Relaxed structures: CaMnBi2

Films of CaMnBi2 with (100) faces were cut to different thicknesses. Each has the bulk's composition, and bare surfaces. The in-plane lattice was held at the bulk's, and all atoms relaxed.

CaMnBi2 (P4/nmm), spin-polarized, not the ground state, relaxed in PBEsol:
{"group": "P4/nmm", "origin": 2, "cell": {"a": 4.508, "c": 10.161}, "sites": [["Bi", "2b", 0.25, 0.75, 0.5], ["Bi", "2c", 0.25, 0.25, 0.1585], ["Ca", "2c", 0.25, 0.25, 0.7488], ["Mn", "2a", 0.25, 0.75, 0]]}

The (100) surface of CaMnBi2 (P4/nmm), 4.5 Å film, spin-polarized, not the ground state, relaxed in PBEsol:
8
Lattice="4.5079 0 0 0 10.1607 0 0 0 15.254" pbc="T T F"
Bi 0 0.016 5.648
Ca 2.254 2.427 6.766
Bi 2.254 5.721 6.759
Mn 2.254 9.489 6.941
Mn 0 0.672 8.313
Bi 0 4.44 8.495
Ca 0 7.733 8.488
Bi 2.254 10.145 9.606

The (100) surface of CaMnBi2 (P4/nmm), 6.8 Å film, spin-polarized, not the ground state, relaxed in PBEsol:
12
Lattice="4.5079 0 0 0 10.1607 0 0 0 17.5079" pbc="T T F"
Bi 2.254 5.337 6.38
Ca 0 7.752 6.41
Bi 0 1.22 6.525
Mn 2.254 0.165 7.476
Ca 2.254 2.864 8.754
Bi 0 5.236 8.754
Bi 2.254 7.979 8.754
Mn 0 9.913 8.754
Mn 2.254 0.165 10.032
Bi 0 1.22 10.983
Bi 2.254 5.337 11.127
Ca 0 7.752 11.098

The (100) surface of CaMnBi2 (P4/nmm), 9.0 Å film, spin-polarized, not the ground state, relaxed in PBEsol:
16
Lattice="4.5079 0 0 0 10.1607 0 0 0 19.7619" pbc="T T F"
Bi 2.254 5.34 6.322
Bi 0 1.051 6.687
Ca 0 7.978 6.71
Mn 2.254 0.05 7.787
Ca 2.254 2.849 8.42
Bi 0 5.278 8.42
Bi 2.254 8.015 9.152
Mn 0 9.953 9.264
Mn 2.254 0.207 10.498
Bi 0 2.145 10.61
Bi 2.254 4.883 11.342
Ca 0 7.312 11.342
Mn 0 10.111 11.975
Ca 2.254 2.183 13.052
Bi 2.254 9.109 13.074
Bi 0 4.82 13.44
